Crystal record: Ca2MnMoO6 (I4/m)

Ca2MnMoO6 was derived from Sr2MnMoO6 (I4/m) by replacing Sr by Ca.

We optimised the atoms and lattice with plane-wave PBEsol in VASP, keeping the symmetry. For comparison we relaxed it with the machine-learned potential PET-OMat-S.

Computing times, on virtual CPUs of a shared AMD EPYC server
Method | k-points | One run
PBEsol (VASP) | 7×7×7 | 2.2 min on 8 CPUs
MS0 (VASP) | 7×7×7 | 32 min on 4 CPUs
HSE06 (VASP) | 4×4×4 | 1.7 h on 16 CPUs
RPA@r2SCAN (VASP) | n/a | 4 h on 16 CPUs
PET-OMat-S | n/a | under 1 s on 1 CPU
One run is the wall time to compute the 10-atom cell from scratch, at fixed geometry with those k-points, plus any analysis of its bands, orbitals and charges, which differs between methods. The RPA's time for a cell covers about twenty starts of its program, on the primitive cell and several k-meshes, which count as one run.

A machine-learned potential finds that this structure, once disturbed, distorts and gains at least 49 meV per atom. PBEsol often misses the gap of magnetic compounds like this one. The spins were started parallel, and another order may lie lower.

The crystal is tetragonal (I4/m). Its primitive cell in JSON:
{"lattice_angstrom": [[-2.6638, 2.6638, 3.8428], [2.6638, -2.6638, 3.8428], [2.6638, 2.6638, -3.8428]], "species": ["O", "O", "O", "O", "O", "O", "Mn", "Ca", "Ca", "Mo"], "fractional": [[0.2468, 0.2468, 0.0], [0.7532, 0.7532, 0.0], [0.3042, 0.1903, 0.4945], [0.6958, 0.8097, 0.5055], [0.1903, 0.6958, 0.8861], [0.8097, 0.3042, 0.1139], [0.0, 0.0, 0.0], [0.75, 0.25, 0.5], [0.25, 0.75, 0.5], [0.5, 0.5, 0.0]]}

Property | Method and value
Volume per atom (Å³) | PET-OMat-S gives 12.37

PBEsol+DMFT in the program w2dynamics has no result, as it moved more charge than its fixed density allows.

At 0 K, PET-OMat-S finds it unstable, with imaginary vibration at the zone centre (down to 143i cm⁻¹). The RPA's numerical error is about 5 meV per atom in a crystal with a clear gap and 15 in one without (40 in a magnetic metal), or at times three times that, so it doesn't resolve smaller differences. Its formation energies count from magnetic elements whose own energies can be 0.1 to 0.2 eV per atom off. In RPA@r2SCAN (VASP), at the PBEsol geometry and so with some strain energy, this crystal's formation energy from the elements is −2.513 eV/atom. The formation energy's elemental references include antiferromagnetic fcc Mn.